Relaxed structures: FeCo3Pt4

In FeCo3Pt4, one Co atom in 12 (next to 4 Co and 8 Pt) was replaced by Mn, Cu or Ir. All runs used one cell of 32 atoms, in which the atoms and the lattice relaxed.

FeCo3Pt4 (I4/mmm), spin-polarized, relaxed in PBEsol:
{"group": "I4/mmm", "cell": {"a": 5.332, "c": 7.367}, "sites": [["Co", "2a", 0, 0, 0], ["Co", "4c", 0, 0.5, 0], ["Fe", "2b", 0, 0, 0.5], ["Pt", "8f", 0.25, 0.25, 0.25]]}

Mn substituting for Co (next to 4 Co and 8 Pt) in FeCo3Pt4 (I4/mmm), 1 in 12, spin-polarized, relaxed in PBEsol:
{"group": "I4/mmm", "cell": {"a": 7.55, "c": 14.761}, "sites": [["Co", "2b", 0, 0, 0.5], ["Co", "4d", 0, 0.5, 0.25], ["Co", "8f", 0.25, 0.25, 0.25], ["Co", "8h", 0.2455, 0.2455, 0.5], ["Fe", "4c", 0, 0.5, 0], ["Fe", "4e", 0, 0, 0.2491], ["Mn", "2a", 0, 0, 0], ["Pt", "16n", 0, 0.2502, 0.3743], ["Pt", "16n", 0, 0.2513, 0.1254]]}

Cu substituting for Co (next to 4 Co and 8 Pt) in FeCo3Pt4 (I4/mmm), 1 in 12, spin-polarized, relaxed in PBEsol:
{"group": "I4/mmm", "cell": {"a": 7.557, "c": 14.695}, "sites": [["Co", "2b", 0, 0, 0.5], ["Co", "4d", 0, 0.5, 0.25], ["Co", "8f", 0.25, 0.25, 0.25], ["Co", "8h", 0.2461, 0.2461, 0.5], ["Cu", "2a", 0, 0, 0], ["Fe", "4c", 0, 0.5, 0], ["Fe", "4e", 0, 0, 0.249], ["Pt", "16n", 0, 0.2496, 0.3746], ["Pt", "16n", 0, 0.2514, 0.1256]]}

Ir substituting for Co (next to 4 Co and 8 Pt) in FeCo3Pt4 (I4/mmm), 1 in 12, spin-polarized, relaxed in PBEsol:
{"group": "I4/mmm", "cell": {"a": 7.545, "c": 14.828}, "sites": [["Co", "2b", 0, 0, 0.5], ["Co", "4d", 0, 0.5, 0.25], ["Co", "8f", 0.25, 0.25, 0.25], ["Co", "8h", 0.2495, 0.2495, 0.5], ["Fe", "4c", 0, 0.5, 0], ["Fe", "4e", 0, 0, 0.2511], ["Ir", "2a", 0, 0, 0], ["Pt", "16n", 0, 0.2495, 0.3751], ["Pt", "16n", 0, 0.2521, 0.1271]]}
